Relaxed structures: NaLa2TaO6

Biaxial strain was applied to NaLa2TaO6 in the (100) plane. Positive strain is tensile. The atoms and the rest of the lattice relaxed, so that the only stress is the imposed one.

NaLa2TaO6 (P21/c), relaxed in r2SCAN (VASP):
{"group": "P2_1/c", "cell": {"a": 5.691, "b": 5.971, "c": 9.878, "beta": 124.31}, "sites": [["La", "4e", 0.2293, 0.5589, 0.2457], ["Na", "2a", 0, 0, 0], ["O", "4e", 0.1625, 0.6756, 0.9486], ["O", "4e", 0.2613, 0.2219, 0.9304], ["O", "4e", 0.3884, 0.5521, 0.7714], ["Ta", "2d", 0.5, 0, 0.5]]}

NaLa2TaO6 (P21/c), +0.8% biaxial strain in the (100) plane, relaxed in r2SCAN (VASP):
{"group": "P2_1/c", "cell": {"a": 5.676, "b": 6.019, "c": 9.958, "beta": 124.56}, "sites": [["La", "4e", 0.2298, 0.5594, 0.2461], ["Na", "2a", 0, 0, 0], ["O", "4e", 0.161, 0.6745, 0.9483], ["O", "4e", 0.2601, 0.2232, 0.9287], ["O", "4e", 0.3897, 0.554, 0.7729], ["Ta", "2d", 0.5, 0, 0.5]]}

NaLa2TaO6 (P21/c), +0.8% biaxial strain in the (100) plane, relaxed in PBEsol (VASP):
{"group": "P2_1/c", "cell": {"a": 5.642, "b": 6.008, "c": 9.9, "beta": 124.36}, "sites": [["La", "4e", 0.2267, 0.5611, 0.2449], ["Na", "2a", 0, 0, 0], ["O", "4e", 0.1595, 0.6745, 0.9478], ["O", "4e", 0.256, 0.2245, 0.9243], ["O", "4e", 0.3954, 0.5583, 0.7738], ["Ta", "2d", 0.5, 0, 0.5]]}

NaLa2TaO6 (P21/c), +1.6% biaxial strain in the (100) plane, relaxed in r2SCAN (VASP):
{"group": "P2_1/c", "cell": {"a": 5.661, "b": 6.066, "c": 9.96, "beta": 124.16}, "sites": [["La", "4e", 0.2629, 0.5603, 0.2467], ["Na", "2a", 0, 0, 0], ["O", "4e", 0.1579, 0.5554, 0.7745], ["O", "4e", 0.264, 0.1732, 0.5525], ["O", "4e", 0.4049, 0.7244, 0.5727], ["Ta", "2d", 0.5, 0, 0.5]]}

NaLa2TaO6 (P21/c), +1.6% biaxial strain in the (100) plane, relaxed in PBEsol (VASP):
{"group": "P2_1/c", "cell": {"a": 5.626, "b": 6.056, "c": 9.935, "beta": 124.22}, "sites": [["La", "4e", 0.2636, 0.5616, 0.2455], ["Na", "2a", 0, 0, 0], ["O", "4e", 0.1541, 0.5598, 0.7754], ["O", "4e", 0.2631, 0.1732, 0.5527], ["O", "4e", 0.4097, 0.7258, 0.5772], ["Ta", "2d", 0.5, 0, 0.5]]}

NaLa2TaO6 (P21/c), +2.4% biaxial strain in the (100) plane, relaxed in r2SCAN (VASP):
{"group": "P2_1/c", "cell": {"a": 5.646, "b": 6.114, "c": 9.936, "beta": 123.51}, "sites": [["La", "4e", 0.2637, 0.5613, 0.2473], ["Na", "2a", 0, 0, 0], ["O", "4e", 0.1593, 0.5567, 0.7761], ["O", "4e", 0.2639, 0.1721, 0.5534], ["O", "4e", 0.4069, 0.7257, 0.5742], ["Ta", "2d", 0.5, 0, 0.5]]}

NaLa2TaO6 (P21/c), +2.4% biaxial strain in the (100) plane, relaxed in PBEsol (VASP):
{"group": "P2_1/c", "cell": {"a": 5.612, "b": 6.104, "c": 9.91, "beta": 123.58}, "sites": [["La", "4e", 0.2637, 0.5621, 0.2459], ["Na", "2a", 0, 0, 0], ["O", "4e", 0.1559, 0.5612, 0.7769], ["O", "4e", 0.2624, 0.1718, 0.5533], ["O", "4e", 0.4117, 0.727, 0.5786], ["Ta", "2d", 0.5, 0, 0.5]]}

NaLa2TaO6 (P21/c), +2.4% biaxial strain in the (100) plane, other dimensions held, relaxed in r2SCAN (VASP):
{"group": "P2_1/c", "cell": {"a": 5.735, "b": 6.114, "c": 10.049, "beta": 124.39}, "sites": [["La", "4e", 0.2607, 0.5592, 0.2449], ["Na", "2a", 0, 0, 0], ["O", "4e", 0.157, 0.5602, 0.7768], ["O", "4e", 0.2656, 0.1712, 0.552], ["O", "4e", 0.4114, 0.727, 0.5766], ["Ta", "2d", 0.5, 0, 0.5]]}

NaLa2TaO6 (P21/c), +2.4% biaxial strain in the (100) plane, other dimensions held, relaxed in PBEsol (VASP):
{"group": "P2_1/c", "cell": {"a": 5.701, "b": 6.104, "c": 10.022, "beta": 124.45}, "sites": [["La", "4e", 0.2604, 0.5597, 0.2431], ["Na", "2a", 0, 0, 0], ["O", "4e", 0.1537, 0.5655, 0.778], ["O", "4e", 0.2635, 0.171, 0.5514], ["O", "4e", 0.4167, 0.7291, 0.5819], ["Ta", "2d", 0.5, 0, 0.5]]}
